Relaxed structures: ZrIBr2

In ZrIBr2, a fraction x of the I atoms was replaced by Cl. Every composition used one cell of 8 atoms with 2 of these sites, and the atoms and the lattice relaxed.

ZrIBr2 (Cmcm), relaxed in rev-vdW-DF2 (VASP):
{"group": "Cmcm", "cell": {"a": 11.701, "b": 7.179, "c": 6.289}, "sites": [["Br", "8g", 0.1632, 0.1519, 0.75], ["I", "4c", 0, 0.3401, 0.25], ["Zr", "4a", 0, 0, 0]]}

ZrIBr2 (Cmcm), relaxed in SCAN+rVV10 (VASP):
{"group": "Cmcm", "cell": {"a": 11.793, "b": 7.242, "c": 6.3}, "sites": [["Br", "8g", 0.162, 0.1484, 0.75], ["I", "4c", 0, 0.3369, 0.25], ["Zr", "4a", 0, 0, 0]]}

ZrIBr2 (Cmcm), relaxed in vdW-DF2 (SIESTA):
{"group": "Cmcm", "cell": {"a": 12.016, "b": 7.427, "c": 6.518}, "sites": [["Br", "8g", 0.1631, 0.1471, 0.75], ["I", "4c", 0, 0.3366, 0.25], ["Zr", "4a", 0, 0, 0]]}

Zr2IClBr4 (Amm2), relaxed in rev-vdW-DF2 (VASP):
{"group": "Amm2", "cell": {"a": 6.196, "b": 11.61, "c": 6.959}, "sites": [["Br", "4d", 0, 0.1623, 0.8312], ["Br", "4e", 0.5, 0.1684, 0.1464], ["Cl", "2b", 0.5, 0, 0.7025], ["I", "2a", 0, 0, 0.3468], ["Zr", "4c", 0.2499, 0, 0.9977]]}

Zr2IClBr4 (Amm2), relaxed in SCAN+rVV10 (VASP):
{"group": "Amm2", "cell": {"a": 6.255, "b": 11.657, "c": 7.006}, "sites": [["Br", "4d", 0, 0.1617, 0.8315], ["Br", "4e", 0.5, 0.165, 0.1432], ["Cl", "2b", 0.5, 0, 0.7104], ["I", "2a", 0, 0, 0.3451], ["Zr", "4c", 0.2411, 0, 0.9976]]}

Zr2IClBr4 (Amm2), relaxed in vdW-DF2 (SIESTA):
{"group": "Amm2", "cell": {"a": 6.429, "b": 11.928, "c": 7.148}, "sites": [["Br", "4d", 0, 0.1622, 0.831], ["Br", "4e", 0.5, 0.166, 0.1443], ["Cl", "2b", 0.5, 0, 0.7075], ["I", "2a", 0, 0, 0.3467], ["Zr", "4c", 0.243, 0, 0.9976]]}

ZrClBr2 (Cmcm), relaxed in rev-vdW-DF2 (VASP):
{"group": "Cmcm", "cell": {"a": 11.747, "b": 6.447, "c": 6.122}, "sites": [["Br", "8g", 0.1629, 0.1753, 0.25], ["Cl", "4c", 0, 0.3159, 0.75], ["Zr", "4a", 0, 0, 0]]}

ZrClBr2 (Cmcm), relaxed in SCAN+rVV10 (VASP):
{"group": "Cmcm", "cell": {"a": 11.757, "b": 6.474, "c": 6.132}, "sites": [["Br", "8g", 0.1621, 0.1744, 0.25], ["Cl", "4c", 0, 0.314, 0.75], ["Zr", "4a", 0, 0, 0]]}

ZrClBr2 (Cmcm), relaxed in vdW-DF2 (SIESTA):
{"group": "Cmcm", "cell": {"a": 12.141, "b": 6.576, "c": 6.333}, "sites": [["Br", "8g", 0.1605, 0.1775, 0.25], ["Cl", "4c", 0, 0.3151, 0.75], ["Zr", "4a", 0, 0, 0]]}
